Ca3Cr2O7 (I4/mmm)

Ca3Cr2O7 was modelled from Ca3Mn2O7 (I4/mmm) by replacing Mn by Cr.

Method
Structure relaxed by r2SCAN in our DFT code. Relaxed separately: PBEsol (our DFT code) and the machine-learned potential CHGNet 0.3.0.

Computing times, on virtual CPUs of a shared AMD EPYC server
Method | k-points | One run
r2SCAN (our DFT code) | 8×8×8 | 1.7 min on 1 CPU
r2SCAN (VASP) | 8×8×8 | not given
PBEsol (our DFT code) | 8×8×8 | 72 s on 1 CPU
TASK (VASP) | 8×8×8 | not given
r2SCAN+rVV10 (VASP) | 8×8×8 | not given
HSE06 (our DFT code) | 8×8×8 | 59 s on 16 CPUs
CHGNet 0.3.0 | n/a | under 1 s on 1 CPU
PBEsol+DMFT (w2dynamics) | 10×10×10 | not given
One run is the wall time to compute the 12-atom cell from scratch, at fixed geometry with those k-points, plus any analysis of its bands, orbitals and charges, which differs between methods. DMFT's k-points and times are for primitive cells, which can have fewer atoms, and one run covers its bands and all the iterations of its loop.

A machine-learned potential finds that this structure, once disturbed, distorts and gains at least 28 meV per atom. r2SCAN tends to overstate a metal's moments. r2SCAN often misses the gap of magnetic compounds like this one. Bulk Ca3Cr2O7 was computed with parallel spins. At its relaxed geometry under PBEsol, the lower of two antiparallel starts ends about 50 meV per magnetic atom lower, so the moment, gap and stability given are not the ground state's.

Structure
data_Ca3Cr2O7
_symmetry_space_group_name_H-M 'I4/mmm'
_symmetry_Int_Tables_number 139
_cell_length_a 3.694
_cell_length_b 3.694
_cell_length_c 19.65
_cell_angle_alpha 90
_cell_angle_beta 90
_cell_angle_gamma 90
loop_
_atom_site_label
_atom_site_fract_x
_atom_site_fract_y
_atom_site_fract_z
O1 0 0 0.5
O2 0 0 0.302
O3 0 0.5 0.0985
Ca1 0 0 0
Ca2 0 0 0.187
Cr1 0 0 0.4003

Properties
Property | Method and value
Formation energy (eV/atom) | r2SCAN gives −2.749, PBEsol gives −2.564
Spin moment per atom (μB) | r2SCAN gives 0.33, PBEsol gives 0.32
Volume per atom (Å³) | r2SCAN gives 11.18, PBEsol gives 10.99, CHGNet 0.3.0 gives 11.76
Bulk modulus (GPa) | PBEsol gives 172, CHGNet 0.3.0 gives 122

It has no band gap in r2SCAN, and the states at the Fermi level are mainly Cr d and O p. Dynamical mean-field theory (PBEsol+DMFT in w2dynamics; U = 5.7 eV and J = 0.7 eV on Cr d; a static U of 8 eV on O p) describes the paramagnet at 600 K. Such results depend on U and J, and some true Mott insulators stay metals. The paramagnet is a metal whose quasiparticles are damped, so its mass enhancement is rough. It has a mass enhancement of 3.3 and unscreened d moments of up to 1.7 μB.

Stability
At 0 K, PBEsol finds no imaginary vibration at the zone centre, though CHGNet 0.3.0 finds it unstable, with imaginary vibration at the zone centre (down to 157i cm⁻¹).